Crystal record: V6FeIr (Pm-3)

The starting structure is a calculated one from the Open Quantum Materials Database.

How was it computed?
We optimised the atoms and lattice with plane-wave r2SCAN, keeping the symmetry. For comparison we relaxed it with the hybrid HSE06 and PBEsol.

Computing times, on virtual CPUs of a shared AMD EPYC server
Method | k-points | One run
r2SCAN | 9×9×9 | 44 s on 1 CPU
PBEsol | 9×9×9 | 28 s on 1 CPU
r2SCAN+rVV10 | 9×9×9 | 23 s on 1 CPU
HSE06 | 7×7×7 | 44 s on 6 CPUs
PBEsol+DMFT (w2dynamics) | 12×12×12 | not given
One run is the wall time to compute the 8-atom cell from scratch, at fixed geometry with those k-points, plus any analysis of its bands, orbitals and charges, which differs between methods. DMFT's k-points and times are for primitive cells, which can have fewer atoms, and one run covers its bands and all the iterations of its loop.

The properties listed below are for a state with no moment on Fe. HSE06 tends to make a metal's bands too wide and its moments too large, so a GGA is often nearer to measurement. The density of states is a broadened average over interpolated bands, and can be 20% or more from the value at the Fermi level itself.

Where are the atoms?
The crystal is cubic (Pm-3). Its primitive cell in JSON:
{"lattice_angstrom": [[4.6907, 0.0, 0.0], [0.0, 4.6907, 0.0], [0.0, 0.0, 4.6907]], "species": ["V", "V", "V", "V", "V", "V", "Fe", "Ir"], "fractional": [[0.245, 0.0, 0.5], [0.755, 0.0, 0.5], [0.5, 0.245, 0.0], [0.5, 0.755, 0.0], [0.0, 0.5, 0.245], [0.0, 0.5, 0.755], [0.0, 0.0, 0.0], [0.5, 0.5, 0.5]]}

What is known of its stability?
At 0 K, PBEsol finds no imaginary vibration at the zone centre.

What does the calculation predict?
Formation energy (eV/atom): r2SCAN gives −0.310, HSE06 gives −0.238, PBEsol gives −0.355
Volume per atom (Å³): r2SCAN gives 12.90, HSE06 gives 12.67, PBEsol gives 12.69
Bulk modulus (GPa): r2SCAN gives 244, PBEsol gives 247
Density of states within 0.4 eV of E_F (states/eV per atom): r2SCAN gives 0.71, HSE06 gives 0.45, PBEsol gives 0.79
Shear modulus (GPa): r2SCAN gives 120, PBEsol gives 122

It has no band gap in r2SCAN, and the states at the Fermi level are mainly V d. It has none in HSE06 either. Dynamical mean-field theory (PBEsol+DMFT in w2dynamics; U = 6.6 eV and J = 0.82 eV on Fe d; U = 4.9 eV and J = 0.64 eV on V d) describes the paramagnet at 600 K. Such results depend on U and J. The paramagnet is a Fermi liquid. It has a mass enhancement of 1.3 and no large unscreened d moment.